Relaxed structures: V5Te4

In V5Te4, a fraction x of the V atoms was replaced by Cr. Every composition used one cell of 9 atoms with 5 of these sites, and the atoms and the lattice relaxed.

V4CrTe4 (I4/m), unstable to distortion according to a learned potential, relaxed in PBEsol (Quantum ESPRESSO):
{"group": "I4/m", "cell": {"a": 9.397, "c": 3.975}, "sites": [["Cr", "2a", 0, 0, 0], ["Te", "8h", 0.0705, 0.2779, 0], ["V", "8h", 0.0912, 0.8417, 0.5]]}
